Crystal record: Ta4Nb3Ti (P4/mmm)

This crystal was modelled from Ta4Nb3V (P4/mmm) by replacing V by Ti.

The geometry is from r2SCAN (our DFT code, 500 eV cutoff) under symmetry constraints. Single-point runs followed with the hybrid HSE06 (our DFT code). Values from PBEsol (our DFT code) follow a separate relaxation.

Computing times, on virtual CPUs of a shared AMD EPYC server
Method | k-points | One run
r2SCAN (our DFT code) | 11×11×3 | 58 s on 1 CPU
PBEsol (our DFT code) | 11×11×3 | 37 s on 1 CPU
r2SCAN+rVV10 (VASP) | 11×11×3 | not given
HSE06 (our DFT code) | 9×9×3 | 64 s on 6 CPUs
One run is the wall time to compute the 8-atom cell from scratch, at fixed geometry with those k-points, plus any analysis of its bands, orbitals and charges, which differs between methods.

HSE06 tends to make a metal's bands too wide and its moments too large, so a GGA is often nearer to measurement. The density of states is a broadened average over interpolated bands, and can be 20% or more from the value at the Fermi level itself.

The crystal is tetragonal (P4/mmm). Its primitive cell in extended XYZ format, in Å:
8
Lattice="3.3 0 0 0 3.3 0 0 0 13.1457" pbc="T T T"
Ti 1.65 1.65 6.573
Nb 1.65 1.65 0
Nb 1.65 1.65 3.32
Nb 1.65 1.65 9.826
Ta 0 0 1.657
Ta 0 0 11.488
Ta 0 0 4.926
Ta 0 0 8.22

Formation energy (eV/atom): r2SCAN gives 0.034, PBEsol gives 0.024
Volume per atom (Å³): r2SCAN gives 17.89, PBEsol gives 17.44
Bulk modulus (GPa): PBEsol gives 184
Density of states at E_F (states/eV per atom): r2SCAN gives 1.54, HSE06 gives 1.31, PBEsol gives 1.59
Shear modulus (GPa): PBEsol gives 47
Debye temperature from elasticity (K): PBEsol gives 251
Highest phonon at Γ (cm⁻¹): PBEsol gives 214

It has no band gap in r2SCAN, and the states at the Fermi level are mainly Ta d and Nb d. It has none in HSE06 either.

At 0 K, PBEsol finds an imaginary vibration in a supercell of 256 atoms, which may only come from too few k-points, though PBEsol in the program VASP finds no imaginary vibration at the zone centre. In r2SCAN it is unstable against its elements.